Relaxed structures: TiTaNb2C2

One point defect at a time was put into TiTaNb2C2: Ti vacancy; Nb-on-Ta antisite. The perfect cell has 24 atoms. Its lattice was held, and the atoms relaxed.

A neutral Ti vacancy in TiTaNb2C2 (P3m1), 24-atom cell, relaxed in PBEsol (VASP):
{"group": "P3m1", "cell": {"a": 6.167, "c": 9.82}, "sites": [["C", "1b", "1/3", "2/3", 0.5027], ["C", "1b", "1/3", "2/3", 0.9918], ["C", "3d", 0.3331, 0.1665, 0.4991], ["C", "3d", 0.3455, 0.1727, 0.0014], ["Nb", "1c", "2/3", "1/3", 0.1313], ["Nb", "1c", "2/3", "1/3", 0.6275], ["Nb", "3d", 0.1642, 0.3283, 0.1174], ["Nb", "3d", 0.1649, 0.3297, 0.6268], ["Ta", "1a", 0, 0, 0.3722], ["Ta", "3d", 0.0006, 0.5003, 0.3739], ["Ti", "3d", 0.5058, 0.0115, 0.8805]]}

A neutral Nb-on-Ta antisite in TiTaNb2C2 (P3m1), 24-atom cell, relaxed in PBEsol (VASP):
{"group": "P3m1", "cell": {"a": 6.167, "c": 9.82}, "sites": [["C", "1b", "1/3", "2/3", 0.5002], ["C", "1b", "1/3", "2/3", 0.9965], ["C", "3d", 0.3334, 0.1667, 0.9966], ["C", "3d", 0.3342, 0.1671, 0.5007], ["Nb", "1a", 0, 0, 0.3746], ["Nb", "1c", "2/3", "1/3", 0.1236], ["Nb", "1c", "2/3", "1/3", 0.6289], ["Nb", "3d", 0.1667, 0.3333, 0.6282], ["Nb", "3d", 0.1669, 0.3337, 0.1231], ["Ta", "3d", 0.5001, 0.0002, 0.374], ["Ti", "1a", 0, 0, 0.8772], ["Ti", "3d", 0.5002, 0.0004, 0.8771]]}
